Relaxed structures: VNi5

Films of VNi5 with (100) faces were cut to different thicknesses. Each has the bulk's composition, and bare surfaces. The in-plane lattice was held at the bulk's, and all atoms relaxed.

VNi5 (Cmmm), relaxed in r2SCAN+rVV10:
{"group": "Cmmm", "cell": {"a": 3.487, "b": 10.37, "c": 3.518}, "sites": [["Ni", "2c", 0, 0.5, 0.5], ["Ni", "4i", 0, 0.3368, 0], ["Ni", "4j", 0, 0.167, 0.5], ["V", "2a", 0, 0, 0]]}

The (100) surface of VNi5 (Cmmm), 3.5 Å film, relaxed in r2SCAN:
12
Lattice="10.4023 0 0 0 3.5296 0 0 0 14.7449" pbc="T T F"
Ni 0 1.765 6.41
Ni 1.801 0 6.482
Ni 8.602 0 6.482
Ni 3.548 1.765 6.646
Ni 6.855 1.765 6.646
V 5.201 0 6.798
V 0 0 7.947
Ni 1.653 1.765 8.098
Ni 8.749 1.765 8.098
Ni 3.401 0 8.263
Ni 7.002 0 8.263
Ni 5.201 1.765 8.335

The (100) surface of VNi5 (Cmmm), 3.5 Å film, relaxed in PBEsol:
12
Lattice="10.3863 0 0 0 3.5164 0 0 0 14.7449" pbc="T T F"
Ni 0 1.758 6.435
Ni 1.79 0 6.492
Ni 8.597 0 6.492
Ni 3.533 1.758 6.633
Ni 6.854 1.758 6.633
V 5.193 0 6.778
V 0 0 7.967
Ni 1.661 1.758 8.111
Ni 8.726 1.758 8.111
Ni 3.404 0 8.252
Ni 6.983 0 8.252
Ni 5.193 1.758 8.31

The (100) surface of VNi5 (Cmmm), 3.5 Å film, relaxed in r2SCAN+rVV10:
12
Lattice="10.3701 0 0 0 3.5181 0 0 0 14.7449" pbc="T T F"
Ni 0 1.759 6.418
Ni 1.793 0 6.483
Ni 8.577 0 6.483
Ni 3.533 1.759 6.641
Ni 6.837 1.759 6.641
V 5.185 0 6.783
V 0 0 7.961
Ni 1.652 1.759 8.104
Ni 8.718 1.759 8.104
Ni 3.392 0 8.262
Ni 6.978 0 8.262
Ni 5.185 1.759 8.327

The (100) surface of VNi5 (Cmmm), 5.2 Å film, relaxed in r2SCAN:
18
Lattice="10.4023 0 0 0 3.5296 0 0 0 16.4898" pbc="T T F"
V 5.201 0 6.486
Ni 1.75 0 6.578
Ni 8.652 0 6.578
Ni 0 1.765 6.584
Ni 3.532 1.765 6.559
Ni 6.87 1.765 6.559
V 0 0 8.245
Ni 3.547 0 8.245
Ni 6.855 0 8.245
Ni 1.792 1.765 8.245
Ni 5.201 1.765 8.245
Ni 8.61 1.765 8.245
Ni 1.75 0 9.912
Ni 8.652 0 9.912
Ni 0 1.765 9.905
Ni 3.532 1.765 9.93
Ni 6.87 1.765 9.93
V 5.201 0 10.004

The (100) surface of VNi5 (Cmmm), 5.2 Å film, relaxed in PBEsol:
18
Lattice="10.3863 0 0 0 3.5164 0 0 0 16.4898" pbc="T T F"
V 5.193 0 6.5
Ni 1.746 0 6.575
Ni 8.64 0 6.575
Ni 0 1.758 6.59
Ni 3.523 1.758 6.56
Ni 6.863 1.758 6.56
V 0 0 8.245
Ni 3.536 0 8.245
Ni 6.85 0 8.245
Ni 1.784 1.758 8.245
Ni 5.193 1.758 8.245
Ni 8.602 1.758 8.245
Ni 1.746 0 9.915
Ni 8.64 0 9.915
Ni 0 1.758 9.9
Ni 3.523 1.758 9.93
Ni 6.863 1.758 9.93
V 5.193 0 9.99

The (100) surface of VNi5 (Cmmm), 5.2 Å film, relaxed in r2SCAN+rVV10:
18
Lattice="10.3701 0 0 0 3.5181 0 0 0 16.4898" pbc="T T F"
V 5.185 0 6.483
Ni 1.746 0 6.576
Ni 8.624 0 6.576
Ni 0 1.759 6.583
Ni 3.519 1.759 6.561
Ni 6.851 1.759 6.561
V 0 0 8.245
Ni 3.535 0 8.245
Ni 6.835 0 8.245
Ni 1.785 1.759 8.245
Ni 5.185 1.759 8.245
Ni 8.585 1.759 8.245
Ni 1.746 0 9.913
Ni 8.624 0 9.913
Ni 0 1.759 9.907
Ni 3.519 1.759 9.929
Ni 6.851 1.759 9.929
V 5.185 0 10.007

The (100) surface of VNi5 (Cmmm), 7.0 Å film, relaxed in r2SCAN:
24
Lattice="10.4023 0 0 0 3.5296 0 0 0 18.2347" pbc="T T F"
Ni 1.797 0 6.54
Ni 8.606 0 6.54
Ni 0 1.765 6.508
V 5.201 0 6.573
Ni 3.553 1.765 6.602
Ni 6.849 1.765 6.602
V 0 0 8.081
Ni 1.764 1.765 8.211
Ni 8.638 1.765 8.211
Ni 3.525 0 8.278
Ni 6.878 0 8.278
Ni 5.201 1.765 8.298
Ni 0 1.765 9.937
Ni 1.676 0 9.957
Ni 8.726 0 9.957
Ni 3.437 1.765 10.024
Ni 6.965 1.765 10.024
V 5.201 0 10.154
Ni 1.648 1.765 11.633
Ni 8.754 1.765 11.633
V 0 0 11.662
Ni 3.404 0 11.695
Ni 6.998 0 11.695
Ni 5.201 1.765 11.727

The (100) surface of VNi5 (Cmmm), 7.0 Å film, relaxed in PBEsol:
24
Lattice="10.3863 0 0 0 3.5164 0 0 0 18.2347" pbc="T T F"
Ni 1.787 0 6.544
Ni 8.599 0 6.544
Ni 0 1.758 6.519
V 5.193 0 6.582
Ni 3.54 1.758 6.6
Ni 6.846 1.758 6.6
V 0 0 8.092
Ni 1.756 1.758 8.215
Ni 8.63 1.758 8.215
Ni 3.516 0 8.275
Ni 6.87 0 8.275
Ni 5.193 1.758 8.288
Ni 0 1.758 9.947
Ni 1.677 0 9.96
Ni 8.709 0 9.96
Ni 3.437 1.758 10.019
Ni 6.949 1.758 10.019
V 5.193 0 10.142
Ni 1.653 1.758 11.635
Ni 8.733 1.758 11.635
V 0 0 11.652
Ni 3.406 0 11.691
Ni 6.98 0 11.691
Ni 5.193 1.758 11.716

The (100) surface of VNi5 (Cmmm), 7.0 Å film, relaxed in r2SCAN+rVV10:
24
Lattice="10.3701 0 0 0 3.5181 0 0 0 18.2347" pbc="T T F"
Ni 1.792 0 6.541
Ni 8.578 0 6.541
Ni 0 1.759 6.51
V 5.185 0 6.568
Ni 3.539 1.759 6.604
Ni 6.831 1.759 6.604
V 0 0 8.086
Ni 1.758 1.759 8.215
Ni 8.612 1.759 8.215
Ni 3.513 0 8.28
Ni 6.858 0 8.28
Ni 5.185 1.759 8.298
Ni 0 1.759 9.937
Ni 1.672 0 9.955
Ni 8.698 0 9.955
Ni 3.427 1.759 10.02
Ni 6.943 1.759 10.02
V 5.185 0 10.148
Ni 1.646 1.759 11.63
Ni 8.724 1.759 11.63
V 0 0 11.666
Ni 3.393 0 11.694
Ni 6.977 0 11.694
Ni 5.185 1.759 11.725
